Relaxed structures: InGaN2

One point defect at a time was put into InGaN2: Ga vacancy; Ga-on-In antisite. The perfect cell has 28 atoms. Its lattice was held, and the atoms relaxed.

A neutral Ga-on-In antisite in InGaN2 (R3m), 28-atom cell, relaxed in PBEsol (VASP):
{"group": "R3", "cell": {"a": 8.864, "c": 16.547}, "sites": [["Ga", "3a", 0, 0, 0.3587], ["Ga", "3a", 0, 0, 0.8556], ["Ga", "9b", 0.047, 0.2346, 0.5211], ["Ga", "9b", 0.1455, 0.7149, 0.8581], ["In", "9b", 0.0508, 0.242, 0.0229], ["In", "9b", 0.1413, 0.7166, 0.357], ["N", "3a", 0, 0, 0.2359], ["N", "3a", 0, 0, 0.7391], ["N", "9b", 0.0439, 0.2207, 0.4032], ["N", "9b", 0.0449, 0.2379, 0.8911], ["N", "9b", 0.1423, 0.7142, 0.2255], ["N", "9b", 0.1465, 0.717, 0.7413]]}
